Relaxed structures: Nb3Ru6Co2Ni

Hydrostatic pressure was applied to Nb3Ru6Co2Ni. The atoms and the lattice relaxed at each pressure.

Nb3Ru6Co2Ni (Pmm2), at 4 GPa, relaxed in PBE (VASP):
{"group": "Pmm2", "cell": {"a": 3.805, "b": 3.825, "c": 11.285}, "sites": [["Co", "1c", 0.5, 0, 0.828], ["Co", "1d", 0.5, 0.5, 0.669], ["Nb", "1a", 0, 0, 0.3356], ["Nb", "1a", 0, 0, 0.6699], ["Nb", "1a", 0, 0, 0.9949], ["Ni", "1d", 0.5, 0.5, 0.336], ["Ru", "1b", 0, 0.5, 0.169], ["Ru", "1b", 0, 0.5, 0.5031], ["Ru", "1b", 0, 0.5, 0.8282], ["Ru", "1c", 0.5, 0, 0.1691], ["Ru", "1c", 0.5, 0, 0.5033], ["Ru", "1d", 0.5, 0.5, 0.9938]]}

Nb3Ru6Co2Ni (Pmm2), at 8 GPa, relaxed in PBE (VASP):
{"group": "Pmm2", "cell": {"a": 3.786, "b": 3.807, "c": 11.233}, "sites": [["Co", "1c", 0.5, 0, 0.8279], ["Co", "1d", 0.5, 0.5, 0.6691], ["Nb", "1a", 0, 0, 0.3357], ["Nb", "1a", 0, 0, 0.6699], ["Nb", "1a", 0, 0, 0.9948], ["Ni", "1d", 0.5, 0.5, 0.3361], ["Ru", "1b", 0, 0.5, 0.1691], ["Ru", "1b", 0, 0.5, 0.5031], ["Ru", "1b", 0, 0.5, 0.8281], ["Ru", "1c", 0.5, 0, 0.1692], ["Ru", "1c", 0.5, 0, 0.5033], ["Ru", "1d", 0.5, 0.5, 0.9937]]}

Nb3Ru6Co2Ni (Pmm2), at 12 GPa, relaxed in PBE (VASP):
{"group": "Pmm2", "cell": {"a": 3.768, "b": 3.791, "c": 11.184}, "sites": [["Co", "1c", 0.5, 0, 0.8278], ["Co", "1d", 0.5, 0.5, 0.6692], ["Nb", "1a", 0, 0, 0.3358], ["Nb", "1a", 0, 0, 0.67], ["Nb", "1a", 0, 0, 0.9947], ["Ni", "1d", 0.5, 0.5, 0.3361], ["Ru", "1b", 0, 0.5, 0.1691], ["Ru", "1b", 0, 0.5, 0.5031], ["Ru", "1b", 0, 0.5, 0.828], ["Ru", "1c", 0.5, 0, 0.1693], ["Ru", "1c", 0.5, 0, 0.5033], ["Ru", "1d", 0.5, 0.5, 0.9937]]}
